Relaxed structures: CuS2C2O6F6

In CuS2C2O6F6, every F atom was replaced by H or Cl. Each began in the structure of CuS2C2O6F6, and the atoms and the lattice relaxed within its symmetry.

CuS2C2O6H6 (P-1), spin-polarized, relaxed in rev-vdW-DF2 (VASP):
{"group": "P-1", "cell": {"a": 4.691, "b": 4.971, "c": 9.545, "alpha": 85.68, "beta": 76.89, "gamma": 62.03}, "sites": [["C", "2i", 0.1604, 0.1816, 0.3668], ["Cu", "1a", 0, 0, 0], ["H", "2i", 0.0942, 0.6527, 0.5841], ["H", "2i", 0.1827, 0.9533, 0.3573], ["H", "2i", 0.3359, 0.1793, 0.4266], ["O", "2i", 0.0005, 0.301, 0.119], ["O", "2i", 0.2386, 0.5929, 0.1941], ["O", "2i", 0.4095, 0.9591, 0.8707], ["S", "2i", 0.2579, 0.2932, 0.1883]]}

CuS2C2O6Cl6 (P-1), relaxed in rev-vdW-DF2 (VASP):
{"group": "P-1", "cell": {"a": 5.328, "b": 5.437, "c": 11.377, "alpha": 89.05, "beta": 77.11, "gamma": 60.97}, "sites": [["C", "2i", 0.467, 0.7761, 0.3039], ["Cl", "2i", 0.1268, 0.7834, 0.3521], ["Cl", "2i", 0.2553, 0.5098, 0.6435], ["Cl", "2i", 0.4356, 0.0996, 0.3483], ["Cu", "1a", 0, 0, 0], ["O", "2i", 0.1657, 0.2355, 0.8987], ["O", "2i", 0.3104, 0.9392, 0.0984], ["O", "2i", 0.3528, 0.5719, 0.8964], ["S", "2i", 0.423, 0.2815, 0.8682]]}
